Relaxed structures: CdTe

In CdTe, a fraction x of the Cd atoms was replaced by Zn. Every composition used one cell of 8 atoms with 4 of these sites, and the atoms and the lattice relaxed.

ZnCdTe2 (P4/mmm), relaxed in r2SCAN (VASP):
{"group": "P4/mmm", "cell": {"a": 4.198, "c": 5.91}, "sites": [["Cd", "1a", 0, 0, 0], ["Te", "1b", 0, 0, 0.5], ["Te", "1c", 0.5, 0.5, 0], ["Zn", "1d", 0.5, 0.5, 0.5]]}

Zn3CdTe4 (Pm-3m), unstable to distortion according to a learned potential, relaxed in r2SCAN (VASP):
{"group": "Pm-3m", "cell": {"a": 5.833}, "sites": [["Cd", "1a", 0, 0, 0], ["Te", "1b", 0.5, 0.5, 0.5], ["Te", "3d", 0, 0, 0.5], ["Zn", "3c", 0, 0.5, 0.5]]}

Zn3CdTe4 (Pm-3m), unstable to distortion according to a learned potential, relaxed in PBEsol (GPAW):
{"group": "Pm-3m", "cell": {"a": 5.746}, "sites": [["Cd", "1a", 0, 0, 0], ["Te", "1b", 0.5, 0.5, 0.5], ["Te", "3d", 0, 0, 0.5], ["Zn", "3c", 0, 0.5, 0.5]]}
